Crystal record: Ba4Mg2PdAuSn4 (Imm2)

This crystal was modelled from Ba2MgAuSn2 (P-6m2) by replacing 50% of the Au by Cu in an ordered pattern, then replacing Cu by Pd.

Method
Structure relaxed by r2SCAN in a DFT program. Relaxed separately: the hybrid HSE06, PBEsol and the machine-learned potential PET-OMat-S.

Computing times, on virtual CPUs of a shared AMD EPYC server
Method | k-points | One run
r2SCAN | 6×6×6 | 2.3 min on 2 CPUs
PBEsol | 6×6×6 | 3.9 min on 1 CPU
HSE06 | 6×6×6 | 88 s on 16 CPUs
HSE12s | 6×6×6 | 88 s on 16 CPUs
PET-OMat-S | n/a | under 1 s on 1 CPU
One run is the wall time to compute the 12-atom cell from scratch, at fixed geometry with those k-points, plus any analysis of its bands, orbitals and charges, which differs between methods.

HSE06 tends to make a metal's bands too wide and its moments too large, so a GGA is often nearer to measurement. The density of states is a broadened average over interpolated bands, and can be 20% or more from the value at the Fermi level itself.

Properties
Property | r2SCAN | HSE06 | PBEsol | PET-OMat-S
Formation energy (eV/atom) | −0.661 | −0.631 | −0.586 | −0.582
Volume per atom (Å³) | 33.44 | 33.49 | 31.68 | 33.83
Bulk modulus (GPa) | n/a | n/a | 34 | 32
Density of states within 0.4 eV of E_F (states/eV per atom) | 0.74 | 0.66 | 0.82 | n/a
Shear modulus (GPa) | n/a | n/a | 13 | 15
Debye temperature from elasticity (K) | n/a | n/a | 156 | 165
Highest phonon at Γ (cm⁻¹) | 271 | n/a | 269 | 258

It has no band gap in r2SCAN. It has none in HSE06 or HSE12s either.

Stability
At 0 K, r2SCAN finds no imaginary vibration at the zone centre.

Structure
The crystal is orthorhombic (Imm2). Its primitive cell in extended XYZ format, in Å:
12
Lattice="-4.7971 0 0 0 8.3185 0 2.3986 -4.1592 -10.055" pbc="T T T"
Mg 0 2.773 -0.02
Mg 0 2.773 -10.035
Sn -2.399 -1.463 -5.027
Sn 0 2.854 -5.027
Sn -2.399 1.381 -0.025
Sn -2.399 1.381 -10.03
Ba -2.399 4.168 -7.428
Ba 0 -0.016 -7.378
Ba -2.399 4.168 -2.627
Ba 0 -0.016 -2.677
Pd 0 5.583 -5.027
Au -2.399 1.369 -5.027